Crystal record: TiNbCN (Pmm2)

This crystal was built from TaNbCN (Pmm2; itself made from TaN by substitution) by replacing Ta by Ti.

We optimised the atoms and lattice with plane-wave r2SCAN in our DFT code, keeping the symmetry. For comparison we relaxed it with PBEsol (our DFT code).

Computing times, on virtual CPUs of a shared Intel Xeon (Granite Rapids) server
Method | k-points | One run
r2SCAN (our DFT code) | 13×13×7 | 1.7 min on 1 CPU
r2SCAN (VASP) | 13×13×7 | not given
PBEsol (our DFT code) | 13×13×7 | 38 s on 1 CPU
TPSS (VASP) | 13×13×7 | not given
One run is the wall time to compute the 4-atom cell from scratch, at fixed geometry with those k-points, plus any analysis of its bands, orbitals and charges, which differs between methods.

The formation energy's elemental references include diamond-cubic C. The plasma energy is the unscreened one, from the bands' slopes on the Fermi surface, which was sampled on a fine grid of its own, and not on the k-mesh. It is not the plasmon's energy, which is shifted by transitions between bands. Among metals that have been measured, Drude fits to optical data mostly come within 10% of such values for simple and noble metals. They are up to about 40% lower for transition metals and their compounds, and lower still for strongly correlated ones. The mean over directions is a root mean square. The product ρλ of resistivity and mean free path follows from the Fermi surface alone, which was sampled on a fine grid of its own, and not on the k-mesh. It assumes one mean free path λ for all electrons, and gives neither ρ nor λ by itself. The smaller it is, the less resistivity a thin film's or wire's surfaces add. As a guide to real films it is rough: among metals that have been measured, fits to resistivity against thickness match it for some, and are larger for most, at times tenfold. The mean over directions is a harmonic one.

Orthorhombic, Pmm2 (No. 25), with a = 2.786 Å, b = 2.989 Å, c = 5.172 Å
C 1b (0, 1/2, 0.836)
N 1a (0, 0, 0.333)
Nb 1d (1/2, 1/2, 0.507)
Ti 1c (1/2, 0, 0.991)

At 0 K, the machine-learned potential MACE-MPA-0 finds no imaginary vibration in a supercell of 32 atoms.

Formation energy (eV/atom): r2SCAN gives −0.816, PBEsol gives −0.780
Volume per atom (Å³): r2SCAN gives 10.77, PBEsol gives 10.53
Drude plasma energy (mean over directions), in eV: r2SCAN gives 3.80, PBEsol gives 4.00
Resistivity times mean free path, ρλ (mean over directions), in 10⁻¹⁶ Ω m²: r2SCAN gives 11.5, PBEsol gives 9.4

It has no band gap in r2SCAN, and the states at the Fermi level are mainly Ti d and Nb d.